Orthorhombic K2OsO2BrCl3 from first principles

This crystal was modelled from K2OsO2Cl4 (I4/mmm) by replacing 25% of the Cl by Br in an ordered pattern.

The geometry is from HSE06 (our DFT code, 420 eV cutoff) under symmetry constraints. Values from r2SCAN (our DFT code) and the machine-learned potential MACE-MPA-0+D3(BJ) follow a separate relaxation.

Computing times, on virtual CPUs of a shared AMD EPYC server
Method | k-points | One run
HSE06 (our DFT code) | 5×5×5 | 1.7 min on 4 CPUs
r2SCAN (our DFT code) | 5×5×5 | 73 s on 1 CPU
r2SCAN+D3(BJ)-ATM (our DFT code) | 5×5×5 | 89 s on 1 CPU
MS0 (VASP) | 5×5×5 | not given
RS-DDH (our DFT code) | 3×3×3 | 65 s on 1 CPU
MACE-MPA-0+D3(BJ) | n/a | under 1 s on 1 CPU
One run is the wall time to compute the 9-atom cell from scratch, at fixed geometry with those k-points, plus any analysis of its bands, orbitals and charges, which differs between methods. One run of RS-DDH (our DFT code) leaves out the run for its permittivity.

A machine-learned potential finds that this structure, once disturbed, distorts and gains at least 12 meV per atom. Spin-orbit coupling is left out of the properties listed below, though the crystal holds Os. The formation energy's elemental references include the Br2 molecule.

Property | Method and value
Band gap (eV) | HSE06 gives 3.44, r2SCAN gives 2.07
Formation energy (eV/atom) | HSE06 gives −1.289, r2SCAN gives −1.441, MACE-MPA-0+D3(BJ) gives −1.458
Volume per atom (Å³) | HSE06 gives 25.97, r2SCAN gives 24.64, MACE-MPA-0+D3(BJ) gives 25.95

In HSE06 the gap is direct. The hybrid RS-DDH in our DFT code disagrees on the band gap, giving 5.01 eV. LDA in our DFT code disagrees on the volume per atom, giving 21.63 Å³.

At 0 K, HSE06 finds it unstable, with imaginary vibration at the zone centre (down to 29i cm⁻¹).

data_K2OsO2BrCl3
_symmetry_space_group_name_H-M 'Fmm2'
_symmetry_Int_Tables_number 42
_cell_length_a 8.927
_cell_length_b 10.382
_cell_length_c 10.088
_cell_angle_alpha 90
_cell_angle_beta 90
_cell_angle_gamma 90
loop_
_atom_site_label
_atom_site_fract_x
_atom_site_fract_y
_atom_site_fract_z
O1 0.1923 0 0.0054
Br1 0 0 0.251
Cl1 0 0 0.7615
Cl2 0 0.2694 0.4969
K1 0.25 0.25 0.2426
Os1 0 0 0.9977

Os has 1 Br at 2.56, 3 Cl at 2.38 to 2.39 and 2 O at 1.72 Å.